Computed properties of Ta5SiC6 (P31m)

This crystal was derived from SiC (P63mc) by replacing 83.3% of the Si by Sn in an ordered pattern, then replacing Sn by Ta.

How was it computed?
Structure relaxed by r2SCAN in the program VASP. Relaxed separately: PBEsol (GPAW) and the machine-learned potential MACE-MPA-0.

Computing times, on virtual CPUs of a shared server
Method | k-points | One run
r2SCAN (VASP) | 6×6×5 | not given
r2SCAN (GPAW) | 6×6×5 | 8.1 min on 8 CPUs
PBEsol (GPAW) | 6×6×5 | 2.1 min on 2 CPUs
revTPSS (VASP) | 6×6×5 | not given
MACE-MPA-0 | n/a | under 1 s on 1 CPU
One run is the wall time to compute the 12-atom cell from scratch, at fixed geometry with those k-points, plus any analysis of its bands, orbitals and charges, which differs between methods.

The cell's proportions changed by 33% as it relaxed. The density of states is a broadened average over interpolated bands, and can be 20% or more from the value at the Fermi level itself. The formation energy's elemental references include diamond-cubic C.

What does the calculation predict?
Method | Formation energy (eV/atom) | Volume per atom (Å³) | Bulk modulus (GPa) | Density of states within 0.4 eV of E_F (states/eV per atom)
r2SCAN | −0.361 | 12.60 | n/a | 0.34
PBEsol | −0.244 | 12.44 | n/a | 0.35
MACE-MPA-0 | −0.244 | 12.59 | 213 | n/a

It has no band gap in r2SCAN, and the states at the Fermi level are mainly Ta d.

What is known of its stability?
At 0 K, MACE-MPA-0 finds no imaginary vibration in a supercell of 24 atoms.

Where are the atoms?
The crystal is trigonal (P31m). Its primitive cell in POSCAR format:
Ta5SiC6
1.0
5.4237 3.1314 0
-5.4237 3.1314 0
0 0 4.452
C Ta Si
6 5 1
Direct
0.3333 0.3019 0.9329
0.0315 0.6981 0.9329
0.6352 0 0.9329
0.3333 0 0.4213
0 0.3333 0.4378
0.6667 0.6667 0.4378
0.3333 0.3299 0.435
0.0035 0.6701 0.435
0.6632 0 0.435
0 0.3333 0.9363
0.6667 0.6667 0.9363
0.3333 0 0.9767